Relaxed structures: Mg2Si

The amount of Zr in Mg2Si was varied, by putting it in place of one Mg atom in cells of 60, 39 and 24 atoms. In each cell the atoms and the lattice relaxed.

Mg2Si (Fm-3m), relaxed in r2SCAN+D3(BJ) (our DFT code):
{"group": "Fm-3m", "cell": {"a": 6.298}, "sites": [["Mg", "8c", 0.25, 0.25, 0.25], ["Si", "4a", 0, 0, 0]]}

Zr substituting for Mg in Mg2Si (Fm-3m), 2.5% Zr, spin-polarized, relaxed in r2SCAN (our DFT code):
{"group": "I-4", "cell": {"a": 14.182, "c": 12.668}, "sites": [["Mg", "2a", 0, 0, 0], ["Mg", "2c", 0, 0.5, 0.25], ["Mg", "2d", 0, 0.5, 0.75], ["Mg", "4e", 0, 0, 0.2485], ["Mg", "4f", 0, 0.5, 0.5008], ["Mg", "8g", 0.0988, 0.7005, 0.9996], ["Mg", "8g", 0.0991, 0.2012, 0.2493], ["Mg", "8g", 0.0993, 0.7009, 0.7485], ["Mg", "8g", 0.0998, 0.7, 0.2497], ["Mg", "8g", 0.1001, 0.1995, 0.9998], ["Mg", "8g", 0.1008, 0.6985, 0.4979], ["Mg", "8g", 0.1018, 0.2001, 0.751], ["Mg", "8g", 0.1018, 0.2038, 0.5], ["Si", "8g", 0.0495, 0.8516, 0.6216], ["Si", "8g", 0.0497, 0.8502, 0.1252], ["Si", "8g", 0.0502, 0.3497, 0.8743], ["Si", "8g", 0.0503, 0.3505, 0.375], ["Si", "8g", 0.2491, 0.7504, 0.8742], ["Zr", "2b", 0, 0, 0.5]]}

Zr substituting for Mg in Mg2Si (Fm-3m), 2.5% Zr, spin-polarized, relaxed in PBEsol (our DFT code) (doubtful):
{"group": "I-4", "cell": {"a": 14.142, "c": 12.653}, "sites": [["Mg", "2a", 0, 0, 0], ["Mg", "2c", 0, 0.5, 0.25], ["Mg", "2d", 0, 0.5, 0.75], ["Mg", "4e", 0, 0, 0.2468], ["Mg", "4f", 0, 0.5, 0.5009], ["Mg", "8g", 0.0985, 0.7002, 0.9998], ["Mg", "8g", 0.0988, 0.7014, 0.7483], ["Mg", "8g", 0.0989, 0.2016, 0.2494], ["Mg", "8g", 0.1001, 0.6998, 0.2498], ["Mg", "8g", 0.1003, 0.1994, 0.9996], ["Mg", "8g", 0.1011, 0.6988, 0.4975], ["Mg", "8g", 0.1013, 0.2036, 0.5001], ["Mg", "8g", 0.1023, 0.2002, 0.7509], ["Si", "8g", 0.0491, 0.8534, 0.6211], ["Si", "8g", 0.0497, 0.85, 0.1251], ["Si", "8g", 0.05, 0.3505, 0.3751], ["Si", "8g", 0.0507, 0.3497, 0.8743], ["Si", "8g", 0.2485, 0.7501, 0.8745], ["Zr", "2b", 0, 0, 0.5]]}

Zr substituting for Mg in Mg2Si (Fm-3m), 2.5% Zr, spin-polarized, relaxed in r2SCAN+D3(BJ) (our DFT code):
{"group": "I-4", "cell": {"a": 14.093, "c": 12.587}, "sites": [["Mg", "2a", 0, 0, 0], ["Mg", "2c", 0, 0.5, 0.25], ["Mg", "2d", 0, 0.5, 0.75], ["Mg", "4e", 0, 0, 0.2482], ["Mg", "4f", 0, 0.5, 0.5007], ["Mg", "8g", 0.0988, 0.7005, 0.9996], ["Mg", "8g", 0.0991, 0.2012, 0.2494], ["Mg", "8g", 0.0993, 0.7009, 0.7486], ["Mg", "8g", 0.0998, 0.7, 0.2497], ["Mg", "8g", 0.1001, 0.1995, 0.9998], ["Mg", "8g", 0.1007, 0.6986, 0.498], ["Mg", "8g", 0.1017, 0.2001, 0.7509], ["Mg", "8g", 0.1018, 0.2036, 0.5], ["Si", "8g", 0.0496, 0.8514, 0.622], ["Si", "8g", 0.0497, 0.8502, 0.1251], ["Si", "8g", 0.0502, 0.3497, 0.8744], ["Si", "8g", 0.0502, 0.3505, 0.375], ["Si", "8g", 0.2492, 0.7504, 0.8743], ["Zr", "2b", 0, 0, 0.5]]}

Zr substituting for Mg in Mg2Si (Fm-3m), 3.85% Zr, relaxed in r2SCAN (our DFT code):
{"group": "R3", "cell": {"a": 16.173, "c": 10.977}, "sites": [["Mg", "3a", 0, 0, 0.7087], ["Mg", "9b", 0.0232, 0.5881, 0.3795], ["Mg", "9b", 0.0246, 0.5885, 0.8804], ["Mg", "9b", 0.0523, 0.1816, 0.5453], ["Mg", "9b", 0.0525, 0.1821, 0.042], ["Mg", "9b", 0.1013, 0.3594, 0.8785], ["Mg", "9b", 0.1028, 0.3591, 0.3783], ["Mg", "9b", 0.1787, 0.1279, 0.8751], ["Mg", "9b", 0.1817, 0.1298, 0.3809], ["Si", "3a", 0, 0, 0.4578], ["Si", "9b", 0.0251, 0.5901, 0.1292], ["Si", "9b", 0.0518, 0.1802, 0.794], ["Si", "9b", 0.1028, 0.3593, 0.128], ["Si", "9b", 0.1759, 0.1257, 0.1293], ["Zr", "3a", 0, 0, 0.212]]}

Zr substituting for Mg in Mg2Si (Fm-3m), 3.85% Zr, relaxed in PBEsol (our DFT code):
{"group": "R3", "cell": {"a": 16.134, "c": 10.947}, "sites": [["Mg", "3a", 0, 0, 0.7082], ["Mg", "9b", 0.0228, 0.5879, 0.3798], ["Mg", "9b", 0.0246, 0.5883, 0.8805], ["Mg", "9b", 0.0524, 0.1819, 0.0422], ["Mg", "9b", 0.0524, 0.1817, 0.5451], ["Mg", "9b", 0.1012, 0.3595, 0.8785], ["Mg", "9b", 0.1028, 0.3592, 0.3783], ["Mg", "9b", 0.1785, 0.1277, 0.8751], ["Mg", "9b", 0.1815, 0.1297, 0.3806], ["Si", "3a", 0, 0, 0.4566], ["Si", "9b", 0.025, 0.5902, 0.1294], ["Si", "9b", 0.0519, 0.1803, 0.794], ["Si", "9b", 0.1028, 0.3594, 0.1279], ["Si", "9b", 0.175, 0.1251, 0.1297], ["Zr", "3a", 0, 0, 0.212]]}

Zr substituting for Mg in Mg2Si (Fm-3m), 3.85% Zr, relaxed in r2SCAN+D3(BJ) (our DFT code):
{"group": "R3", "cell": {"a": 16.069, "c": 10.91}, "sites": [["Mg", "3a", 0, 0, 0.7089], ["Mg", "9b", 0.0233, 0.5883, 0.3794], ["Mg", "9b", 0.0247, 0.5886, 0.8804], ["Mg", "9b", 0.0523, 0.1815, 0.5452], ["Mg", "9b", 0.0525, 0.1822, 0.0419], ["Mg", "9b", 0.1013, 0.3594, 0.8785], ["Mg", "9b", 0.1028, 0.3591, 0.3783], ["Mg", "9b", 0.1787, 0.1278, 0.8752], ["Mg", "9b", 0.1818, 0.1299, 0.3809], ["Si", "3a", 0, 0, 0.4582], ["Si", "9b", 0.025, 0.5901, 0.1292], ["Si", "9b", 0.0518, 0.1801, 0.794], ["Si", "9b", 0.1027, 0.3593, 0.1281], ["Si", "9b", 0.1762, 0.1259, 0.1292], ["Zr", "3a", 0, 0, 0.212]]}

Zr substituting for Mg in Mg2Si (Fm-3m), 3.85% Zr, relaxed in HSE06 (VASP):
{"group": "R3", "cell": {"a": 16.148, "c": 10.966}, "sites": [["Mg", "3a", 0, 0, 0.7081], ["Mg", "9b", 0.0229, 0.588, 0.3796], ["Mg", "9b", 0.0246, 0.5883, 0.8808], ["Mg", "9b", 0.0526, 0.1824, 0.0417], ["Mg", "9b", 0.0526, 0.1821, 0.545], ["Mg", "9b", 0.1011, 0.3595, 0.8785], ["Mg", "9b", 0.1028, 0.3592, 0.3783], ["Mg", "9b", 0.1784, 0.1276, 0.8747], ["Mg", "9b", 0.182, 0.13, 0.3812], ["Si", "3a", 0, 0, 0.4569], ["Si", "9b", 0.0248, 0.5901, 0.1295], ["Si", "9b", 0.052, 0.1802, 0.7938], ["Si", "9b", 0.1027, 0.3593, 0.128], ["Si", "9b", 0.1753, 0.1253, 0.1298], ["Zr", "3a", 0, 0, 0.212]]}

Zr substituting for Mg in Mg2Si (Fm-3m), 6.25% Zr, spin-polarized, relaxed in r2SCAN (our DFT code):
{"group": "F-43m", "cell": {"a": 12.688}, "sites": [["Mg", "4b", 0, 0, 0.5], ["Mg", "4c", 0.25, 0.25, 0.25], ["Mg", "4d", 0.25, 0.25, 0.75], ["Mg", "24f", 0, 0, 0.2527], ["Mg", "24g", 0.0017, 0.25, 0.75], ["Si", "16e", 0.124, 0.124, 0.124], ["Si", "16e", 0.1249, 0.1249, 0.6249], ["Zr", "4a", 0, 0, 0]]}

Zr substituting for Mg in Mg2Si (Fm-3m), 6.25% Zr, spin-polarized, relaxed in PBEsol (our DFT code):
{"group": "F-43m", "cell": {"a": 12.65}, "sites": [["Mg", "4b", 0, 0, 0.5], ["Mg", "4c", 0.25, 0.25, 0.25], ["Mg", "4d", 0.25, 0.25, 0.75], ["Mg", "24f", 0, 0, 0.2527], ["Mg", "24g", 0.0021, 0.25, 0.75], ["Si", "16e", 0.1233, 0.1233, 0.1233], ["Si", "16e", 0.1248, 0.1248, 0.6248], ["Zr", "4a", 0, 0, 0]]}

Zr substituting for Mg in Mg2Si (Fm-3m), 6.25% Zr, spin-polarized, relaxed in r2SCAN+D3(BJ) (our DFT code):
{"group": "F-43m", "cell": {"a": 12.608}, "sites": [["Mg", "4b", 0, 0, 0.5], ["Mg", "4c", 0.25, 0.25, 0.25], ["Mg", "4d", 0.25, 0.25, 0.75], ["Mg", "24f", 0, 0, 0.2528], ["Mg", "24g", 0.0017, 0.25, 0.75], ["Si", "16e", 0.1241, 0.1241, 0.1241], ["Si", "16e", 0.1249, 0.1249, 0.6249], ["Zr", "4a", 0, 0, 0]]}

Zr substituting for Mg in Mg2Si (Fm-3m), 6.25% Zr, spin-polarized, relaxed in HSE06 (VASP) (doubtful):
{"group": "F-43m", "cell": {"a": 12.67}, "sites": [["Mg", "4b", 0, 0, 0.5], ["Mg", "4c", 0.25, 0.25, 0.25], ["Mg", "4d", 0.25, 0.25, 0.75], ["Mg", "24f", 0, 0, 0.2526], ["Mg", "24g", 0.0019, 0.25, 0.75], ["Si", "16e", 0.1238, 0.1238, 0.1238], ["Si", "16e", 0.1249, 0.1249, 0.6249], ["Zr", "4a", 0, 0, 0]]}
